Computed properties of ZnSnGe2O4 (Cm)

ZnSnGe2O4 was modelled from MgSnGe2O4 (Cm; itself made from SnO by substitution) by replacing Mg by Zn.

We optimised the atoms and lattice with plane-wave rev-vdW-DF2 in VASP, keeping the symmetry. We then ran the hybrid HSE06@PBE (GPAW) and r2SCAN+rVV10 (VASP) on the result.

Computing times, on virtual CPUs of a shared server
Method | k-points | One run
rev-vdW-DF2 (VASP) | 8×8×2 | not given
r2SCAN+rVV10 (VASP) | 8×8×2 | not given
HSE06@PBE (GPAW) | 4×4×1 | 85 s on 2 CPUs
One run is the wall time to compute the 8-atom cell from scratch, at fixed geometry with those k-points, plus any analysis of its bands, orbitals and charges, which differs between methods.

A machine-learned potential finds that this structure, once disturbed, distorts and gains at least 70 meV per atom. The HSE06@PBE k-mesh misses a band edge, which was reached by a step of 0.45 eV along the rev-vdW-DF2 bands. In rev-vdW-DF2, the conduction edge lies off the points of symmetry and was only roughly located, which at times puts the electron mass 10% or more off. In rev-vdW-DF2, the valence edge lies off the points of symmetry and was only roughly located, which at times puts the hole mass 10% or more off.

The crystal is monoclinic (Cm). Its primitive cell in extended XYZ format, in Å:
8
Lattice="2.4299 -2.2299 -0.213 2.4299 2.2299 -0.213 -0.9763 0 10.2476" pbc="T T T"
O 1.3 0 0.046
O 2.861 0 5.357
O 4.076 0 1.252
O 0.38 0 7.176
Zn 2.378 0 7.302
Ge 3.308 0 9.63
Ge -0.135 0 5.337
Sn 1.447 0 2.336

Zn has 1 Ge at 2.51 and 4 O at 2.00 to 2.30 Å; Sn has 4 O at 2.29 to 2.40 Å.

Band gap (eV): rev-vdW-DF2 gives 1.20, HSE06@PBE gives 1.88, r2SCAN+rVV10 gives 1.40
Formation energy (eV/atom): rev-vdW-DF2 gives −1.249
Volume per atom (Å³): rev-vdW-DF2 gives 13.77
Harmonic-mean electron mass (m_e): rev-vdW-DF2 gives 0.403
Harmonic-mean hole mass (m_e): rev-vdW-DF2 gives 1.60

In rev-vdW-DF2 the gap is indirect. Local-orbital LDA in the program SIESTA disagrees on the volume per atom, giving 12.79 Å³.